Computed properties of ZrPdGe (P21/m)

The starting structure is a calculated one from the Alexandria database (agm005682717).

Structure relaxed by r2SCAN in our DFT code. Relaxed separately: PBEsol (our DFT code) and the machine-learned potential PET-OMAD-S.

Computing times, on virtual CPUs of a shared AMD EPYC server
Method | k-points | One run
r2SCAN (our DFT code) | 5×8×3 | 1.7 min on 2 CPUs
r2SCAN (VASP) | 5×8×3 | not given
PBEsol (our DFT code) | 5×8×3 | 1.7 min on 1 CPU
r2SCAN+SOC (our DFT code) | 5×8×3 | 3.7 min on 6 CPUs
OFR2 (VASP) | 5×8×3 | not given
v2-sregTM (VASP) | 5×8×3 | not given
PET-OMAD-S | n/a | under 1 s on 1 CPU
One run is the wall time to compute the 18-atom cell from scratch, at fixed geometry with those k-points, plus any analysis of its bands, orbitals and charges, which differs between methods.

The density of states is a broadened average over interpolated bands, and can be 20% or more from the value at the Fermi level itself.

The crystal is monoclinic (P21/m). Its primitive cell in POSCAR format:
ZrPdGe
1.0
6.7222 0 0.0019
0 3.9746 0
-0.0351 0 11.5435
Ge Zr Pd
6 6 6
Direct
0.2486 0.75 0.4147
0.7514 0.25 0.5853
0.2636 0.75 0.7498
0.7364 0.25 0.2502
0.7523 0.75 0.9163
0.2477 0.25 0.0837
0.0287 0.75 0.2073
0.9713 0.25 0.7927
0.5312 0.75 0.1224
0.4688 0.25 0.8776
0.6616 0.75 0.4212
0.3384 0.25 0.5788
0.0035 0.75 0.5904
0.9965 0.25 0.4096
0.1429 0.75 0.959
0.8571 0.25 0.041
0.6304 0.75 0.7053
0.3696 0.25 0.2947

At 0 K, PBEsol finds no imaginary vibration at the zone centre.

Property | r2SCAN | PBEsol | PET-OMAD-S
Formation energy (eV/atom) | −0.955 | −0.982 | −0.984
Volume per atom (Å³) | 17.13 | 16.74 | 16.73
Bulk modulus (GPa) | n/a | 168 | 148
Density of states within 0.4 eV of E_F (states/eV per atom) | 0.32 | 0.36 | n/a
Shear modulus (GPa) | n/a | 85 | 75
Debye temperature from elasticity (K) | n/a | 400 | 375
Highest phonon at Γ (cm⁻¹) | n/a | 256 | 245

It has no band gap in r2SCAN.

A sample of this composition has been made, with a cell that fits Pnma (quoted by Singh et al., 2018).